Computed properties of Nb3V3Pt2 (R32)

The starting structure is a calculated one from the Open Quantum Materials Database.

Structure relaxed by r2SCAN in our DFT code. Also run on that structure: the hybrid HSE06 (our DFT code). Relaxed separately: PBEsol (our DFT code) and the machine-learned potential MACE-MPA-0.

Computing times, on virtual CPUs of a shared AMD EPYC server
Method | k-points | One run
r2SCAN (our DFT code) | 8×8×8 | 73 s on 2 CPUs
r2SCAN (VASP) | 8×8×8 | not given
PBEsol (our DFT code) | 8×8×8 | 66 s on 1 CPU
HSE06 (our DFT code) | 8×8×8 | 4.8 min on 8 CPUs
MACE-MPA-0 | n/a | under 1 s on 1 CPU
One run is the wall time to compute the 8-atom cell from scratch, at fixed geometry with those k-points, plus any analysis of its bands, orbitals and charges, which differs between methods.

HSE06 tends to make a metal's bands too wide and its moments too large, so a GGA is often nearer to measurement. The density of states is a broadened average over interpolated bands, and can be 20% or more from the value at the Fermi level itself.

data_Nb3V3Pt2
_symmetry_space_group_name_H-M 'R32'
_symmetry_Int_Tables_number 155
_cell_length_a 7.049
_cell_length_b 7.049
_cell_length_c 8.669
_cell_angle_alpha 90
_cell_angle_beta 90
_cell_angle_gamma 120
loop_
_atom_site_label
_atom_site_fract_x
_atom_site_fract_y
_atom_site_fract_z
V1 0 0.7557 0.5
Nb1 0 0.2534 0
Pt1 0 0 0.2539

Property | r2SCAN | HSE06 | PBEsol | MACE-MPA-0
Formation energy (eV/atom) | −0.431 | n/a | −0.402 | −0.387
Volume per atom (Å³) | 15.54 | n/a | 15.22 | 15.81
Bulk modulus (GPa) | n/a | n/a | 227 | 202
Density of states at E_F (states/eV per atom) | 1.40 | 1.00 | 1.43 | n/a
Shear modulus (GPa) | n/a | n/a | 92 | 74
Debye temperature from elasticity (K) | n/a | n/a | 385 | 348
Highest phonon at Γ (cm⁻¹) | n/a | n/a | 289 | 217

It has no band gap in r2SCAN, and the states at the Fermi level are mainly V d and Nb d. It has none in HSE06 either.

At 0 K, PBEsol finds no imaginary vibration at the zone centre.